Crystal record: Cd2TiGeO6 (R3)

Cd2TiGeO6 was derived from Mg2TiGeO6 (R3; itself made from MgTiO3 by substitution) by replacing Mg by Cd.

How was it computed?
We optimised the atoms and lattice with plane-wave PBE in VASP, keeping the symmetry. We then ran the hybrid HSE06 (VASP) and local-orbital PBEsol+U (SIESTA; U = 2.5 eV on Ti 3d) on the result. For comparison we relaxed it with the machine-learned potential MACE-MPA-0.

Computing times, on virtual CPUs of a shared server
Method | k-points | One run
PBE (VASP) | 6×6×6 | not given
PBEsol+U (SIESTA) | 6×6×6 | 71 s on 4 CPUs
mBJ (VASP) | 6×6×6 | not given
HSE06 (VASP) | 3×3×3 | not given
MACE-MPA-0 | n/a | under 1 s on 1 CPU
One run is the wall time to compute the 10-atom cell from scratch, at fixed geometry with those k-points, plus any analysis of its bands, orbitals and charges, which differs between methods.

Where are the atoms?
{"space_group": "R3 (No. 146, hexagonal axes)", "abc_angstrom": [5.263, 5.263, 15.105], "angles": [90, 90, 120], "sites": [["O", "9b", 0.3393, 0.2798, 0.0936], ["O", "9b", 0.3137, 0.0414, 0.2376], ["Cd", "3a", 0, 0, 0.3681], ["Cd", "3a", 0, 0, 0.636], ["Ti", "3a", 0, 0, 0.8469], ["Ge", "3a", 0, 0, 0.1552]]}

Ti has 6 O at 1.93 to 2.07 Å; Cd has 6 O at 2.24 to 2.51 Å; Ge has 6 O at 1.90 to 1.99 Å.

What is known of its stability?
At 0 K, PBE finds no imaginary vibration at the zone centre.

What does the calculation predict?
Property | Method and value
Band gap (eV) | PBE gives 2.21, HSE06 gives 3.76, PBEsol+U gives 2.11
Formation energy (eV/atom) | PBE gives −1.837, MACE-MPA-0 gives −1.984
Volume per atom (Å³) | PBE gives 12.08, MACE-MPA-0 gives 12.06
Bulk modulus (GPa) | MACE-MPA-0 gives 144
Harmonic-mean electron mass (m_e) | PBEsol+U gives 0.315
Harmonic-mean hole mass (m_e) | PBEsol+U gives 1.28
Highest TO phonon at Γ (cm⁻¹) | PBE gives 644, MACE-MPA-0 gives 652

In PBE the gap is indirect; the valence edge is mainly O p.